Relaxed structures: Ge3N4

One point defect at a time was put into Ge3N4: N vacancy (site 2 of 4); H interstitial. The perfect cell has 28 atoms. Its lattice was held, and the atoms relaxed.

A neutral N vacancy (site 2 of 4) in Ge3N4 (P31c), 28-atom cell, spin-polarized, relaxed in PBE:
{"group": "P3", "cell": {"a": 8.304, "c": 6.006}, "sites": [["Ge", "3d", 0.0823, 0.5679, 0.1936], ["Ge", "3d", 0.089, 0.2554, 0.4915], ["Ge", "3d", 0.2427, 0.0855, 0.9913], ["Ge", "3d", 0.5146, 0.4313, 0.6948], ["N", "1a", 0, 0, 0.4908], ["N", "1b", "1/3", "2/3", 0.1295], ["N", "1c", "2/3", "1/3", 0.6286], ["N", "3d", 0.0027, 0.3159, 0.2376], ["N", "3d", 0.0458, 0.6534, 0.4674], ["N", "3d", 0.3166, 0.0049, 0.7382], ["N", "3d", 0.3963, 0.3457, 0.9693]]}

A neutral H interstitial in Ge3N4 (P31c), 28-atom cell, relaxed in PBE:
29
Lattice="0 0 -6.0059 -4.1522 -7.1919 0 -8.3045 0 0" pbc="T T T"
N -4.122 -2.298 -5.286
Ge -2.682 -3.429 -4.885
Ge -5.79 -3.036 -4.878
Ge -3.839 -0.508 -4.837
N -5.404 -4.827 -4.608
N -9.582 -2.234 -4.604
N -9.733 -7.07 -4.55
N -2.889 -4.303 -3.242
N -6.462 -2.433 -3.243
N -2.962 -0.274 -3.22
Ge -4.449 -5.292 -3.078
Ge -1.331 -1.148 -3.09
Ge -6.536 -0.59 -3.135
N -12.395 -7.112 -3.043
N -8.308 -4.765 -2.246
Ge -7.925 -6.526 -1.857
Ge -9.973 -4.016 -1.879
Ge -6.859 -3.642 -1.875
N -5.49 -4.88 -1.615
N -9.546 -2.235 -1.603
N -5.53 -0.135 -1.513
H -5.323 -1.078 -1.127
N -10.639 -4.651 -0.261
N -6.987 -2.697 -0.262
N -7.127 -6.804 -0.208
Ge -5.5 -5.927 -0.071
Ge -8.59 -1.765 -0.076
N -12.401 -7.134 -0.042
Ge -10.68 -6.474 -0.011
